Relaxed structures: Co2Si

Films of Co2Si with (100) faces were cut to different thicknesses. Each has the bulk's composition, and bare surfaces. The in-plane lattice was held at the bulk's, and all atoms relaxed.

Co2Si (Pnma), spin-polarized, relaxed in PBE:
{"group": "Pnma", "cell": {"a": 4.882, "b": 3.712, "c": 7.041}, "sites": [["Co", "4c", 0.0363, 0.25, 0.7825], ["Co", "4c", 0.1733, 0.25, 0.4353], ["Si", "4c", 0.2025, 0.25, 0.1056]]}

The (100) surface of Co2Si (Pnma), 4.9 Å film, spin-polarized, relaxed in PBE:
12
Lattice="3.7118 0 0 0 7.0406 0 0 0 17.5277" pbc="T T F"
Co 0.928 5.462 6.769
Si 0.928 0.716 7.255
Si 2.784 4.199 7.253
Co 0.928 3.042 7.895
Co 2.784 6.51 7.963
Co 2.784 1.789 8.401
Co 0.928 5.251 9.127
Co 0.928 0.531 9.565
Co 2.784 3.998 9.632
Si 0.928 2.841 10.275
Si 2.784 6.324 10.272
Co 2.784 1.578 10.759

The (100) surface of Co2Si (Pnma), 7.3 Å film, spin-polarized, relaxed in PBE:
18
Lattice="3.7118 0 0 0 7.0406 0 0 0 19.9686" pbc="T T F"
Co 0.928 5.544 6.75
Si 0.928 0.778 7.326
Co 0.928 3.072 7.331
Si 2.784 4.304 7.638
Co 2.784 6.601 7.981
Co 2.784 1.914 8.452
Co 0.928 5.053 9.025
Co 0.928 0.434 9.673
Si 0.928 2.74 9.705
Co 2.784 3.955 10.295
Si 2.784 6.261 10.264
Co 2.784 1.532 10.943
Co 0.928 5.434 11.516
Co 0.928 3.081 11.988
Si 0.928 0.783 12.33
Si 2.784 4.298 12.643
Co 2.784 6.592 12.637
Co 2.784 2.024 13.219

The (100) surface of Co2Si (Pnma), 9.8 Å film, spin-polarized, relaxed in PBE:
24
Lattice="3.7118 0 0 0 7.0406 0 0 0 22.4095" pbc="T T F"
Co 0.928 5.536 6.752
Si 0.928 0.785 7.306
Co 0.928 3.069 7.342
Si 2.784 4.28 7.696
Co 2.784 6.59 7.954
Co 2.784 1.903 8.482
Co 0.928 5.035 9.014
Co 0.928 0.437 9.637
Si 0.928 2.748 9.748
Si 2.784 6.276 10.246
Co 2.784 3.957 10.353
Co 2.784 1.54 10.973
Co 0.928 5.501 11.437
Co 0.928 3.084 12.056
Si 0.928 0.765 12.164
Si 2.784 4.293 12.662
Co 2.784 6.604 12.772
Co 2.784 2.006 13.396
Co 0.928 5.137 13.928
Co 0.928 0.451 14.456
Si 0.928 2.761 14.713
Co 2.784 3.972 15.068
Si 2.784 6.256 15.103
Co 2.784 1.505 15.657
